Relaxed structures: Ca2SbBr

Films of Ca2SbBr with (11-20) faces were cut to different thicknesses. Each has the bulk's composition, and bare surfaces. The in-plane lattice was held at the bulk's, and all atoms relaxed.

The (11-20) surface of Ca2SbBr (P-6m2), 5.3 Å film, relaxed in PBEsol (VASP):
8
Lattice="6.044 0 0 0 9.1623 0 0 0 15.6391" pbc="T T F"
Sb 0.372 4.57 6.149
Ca 3.394 4.729 6.471
Br 3.394 7.678 6.702
Ca 0.372 7.456 7.018
Ca 0.372 2.875 8.621
Br 3.394 3.097 8.937
Ca 3.394 0.148 9.168
Sb 0.372 9.151 9.491

The (11-20) surface of Ca2SbBr (P-6m2), 7.9 Å film, relaxed in PBEsol (VASP):
12
Lattice="6.044 0 0 0 9.1623 0 0 0 18.2781" pbc="T T F"
Sb 0.372 4.464 6.303
Ca 3.394 4.656 6.544
Br 3.394 7.621 6.666
Ca 0.372 7.387 6.856
Ca 3.394 0.112 9.139
Sb 0.372 0.182 9.139
Br 3.394 3.152 9.139
Ca 0.372 3.271 9.139
Ca 0.372 7.387 11.422
Br 3.394 7.621 11.612
Ca 3.394 4.656 11.734
Sb 0.372 4.464 11.975

The (11-20) surface of Ca2SbBr (P-6m2), 10.6 Å film, relaxed in PBEsol (VASP):
16
Lattice="6.044 0 0 0 9.1623 0 0 0 20.9172" pbc="T T F"
Sb 0.372 4.961 6.07
Ca 3.394 4.96 6.282
Ca 0.372 3.052 8.441
Ca 0.372 6.874 8.438
Br 3.394 2.931 8.502
Br 3.394 6.995 8.5
Sb 0.372 0.383 9.993
Ca 3.394 0.384 10.152
Ca 3.394 4.965 10.765
Sb 0.372 4.964 10.924
Br 3.394 2.414 12.417
Br 3.394 7.513 12.415
Ca 0.372 2.293 12.479
Ca 0.372 7.633 12.476
Ca 3.394 0.379 14.635
Sb 0.372 0.38 14.848
